PrCo10Ga3 (Fmm2)

The starting structure is Materials Project mp-1220102.

Method
VASP relaxed the atoms and the lattice in PBE, with PBE PAW potentials (Co, Ga_d, Pr_3), a 520 eV cutoff, Gaussian smearing of 0.1 eV and 4×4×4 k-points along the computed cell's own vectors. The spins are collinear and spin–orbit coupling is left out, so no moment has an orbital part. An atom's moment is the part within a sphere round it, so the atoms' moments needn't add up to the cell's. In a test, such moments on V to Ni lay typically 0.2 to 0.4 μB from measured ordered moments.

Computing times, on virtual CPUs of a shared server
Method | k-points | Work | Runs | Total CPU time
PBE (VASP) | 4×4×4 | 1 cell of 28 atoms, relaxed | 2 | 3.8 h
A total includes any relaxation, mostly from another method's geometry, and further runs for band edges, spin states, other properties or references, whose cells and meshes can differ.

The 4f electrons of Pr are frozen in the core, as in Pr³⁺, so no computed moment includes theirs. By Hund's rules the free ion has 3.2 μB, from spin and orbit together, and a crystal's field can lower that. The PBE formation energy is against the pure elements, each relaxed by the same method, and has no fitted corrections. In a test on known compounds, such values lay typically 0.05 eV per atom from measured enthalpies, and over 0.18 in one case of ten. It doesn't show whether the crystal is stable against other compounds.

Results
Property | Method and value
Net spin moment of the 28-atom cell, without the 4f electrons of Pr | PBE gives 23.44 μB
Formation energy | PBE gives −0.170 eV/atom
Volume | PBE gives 13.21 Å³ per atom

In PBE the state given has parallel spins, and no gap or one of under 0.1 eV. Its spins started with sizes of 2.5 μB on Co. The crystal was relaxed from a start with parallel spins. No other order was tried, so the true one is left open. The relaxation kept the symmetry of the atoms and their starting spins. Any distortions of under 0.02 Å were then averaged out.

Structure
The crystal is orthorhombic (Fmm2). Its 28-atom cell in extended XYZ format, in Å:
28
Lattice="0 5.6672 5.8007 5.6267 0 5.8007 5.6267 5.6672 0" pbc="T T T"
Co 5.627 5.667 11.581
Co 5.627 5.667 5.79
Co 5.627 7.034 3.781
Co 5.627 4.3 3.781
Co 4.395 5.667 9.586
Co 6.859 5.667 9.586
Co 5.627 4.348 7.885
Co 5.627 6.986 7.885
Co 6.893 5.667 2.025
Co 4.36 5.667 2.025
Co 9.221 4.31 5.765
Co 2.032 7.025 5.765
Co 6.974 7.712 5.791
Co 4.28 3.622 5.791
Co 4.28 7.712 5.791
Co 6.974 3.622 5.791
Co 2.032 4.31 5.765
Co 9.221 7.025 5.765
Co 5.627 2.011 4.426
Co 5.627 9.324 4.426
Ga 3.612 5.667 4.327
Ga 7.642 5.667 4.327
Ga 5.627 9.294 7.213
Ga 5.627 2.041 7.213
Ga 7.648 5.667 7.247
Ga 3.605 5.667 7.247
Pr 8.44 8.501 8.722
Pr 2.813 2.834 2.921

Spin moments in μB, without the 4f electrons of Pr, in the same order of atoms:
PBE: 1.09 0.83 1.13 1.13 1.15 1.15 1.13 1.13 0.88 0.88 1.42 1.42 1.41 1.41 1.41 1.41 1.42 1.42 1.63 1.63 −0.08 −0.08 −0.08 −0.08 −0.08 −0.08 −0.13 −0.13